Trigonal Sr2PtNi3 from first principles

This crystal was derived from Ca2PtNi3 (R-3m) by replacing Ca by Sr.

Structure relaxed by r2SCAN in a DFT program. Relaxed separately: the hybrid HSE06, PBEsol and the machine-learned potential MACE-MPA-0.

Computing times, on virtual CPUs of a shared AMD EPYC server
Method | k-points | One run
r2SCAN | 9×9×9 | 55 s on 1 CPU
PBEsol | 9×9×9 | 38 s on 1 CPU
r2SCAN+rVV10 | 9×9×9 | 29 s on 1 CPU
HSE06 | 7×7×7 | 38 s on 6 CPUs
MACE-MPA-0 | n/a | under 1 s on 1 CPU
One run is the wall time to compute the 6-atom cell from scratch, at fixed geometry with those k-points, plus any analysis of its bands, orbitals and charges, which differs between methods.

The properties listed below are for a state with no moment on Ni. HSE06 tends to make a metal's bands too wide and its moments too large, so a GGA is often nearer to measurement. The density of states is a broadened average over interpolated bands, and can be 20% or more from the value at the Fermi level itself.

The crystal is trigonal (R-3m). Its primitive cell in fractional coordinates:
a, b, c = 5.311, 5.311, 5.311 Å; α, β, γ = 59.5°, 59.5°, 59.5°
Sr 0.3757 0.3757 0.3757
Sr 0.6243 0.6243 0.6243
Ni 0 0 0.5
Ni 0.5 0 0
Ni 0 0.5 0
Pt 0 0 0

At 0 K, PBEsol finds no imaginary vibration at the zone centre.

Property | r2SCAN | HSE06 | PBEsol | MACE-MPA-0
Formation energy (eV/atom) | −0.221 | −0.203 | −0.242 | −0.275
Volume per atom (Å³) | 17.45 | 17.55 | 16.97 | 17.98
Bulk modulus (GPa) | 97 | 90 | 101 | 87
Density of states at E_F (states/eV per atom) | 0.82 | 0.35 | 0.85 | n/a
Shear modulus (GPa) | 38 | 37 | 42 | 37
Debye temperature from elasticity (K) | 269 | 267 | 280 | 268
Highest phonon at Γ (cm⁻¹) | n/a | 188 | 205 | 172

It has no band gap in r2SCAN, and the states at the Fermi level are mainly Ni d. It has none in HSE06 either.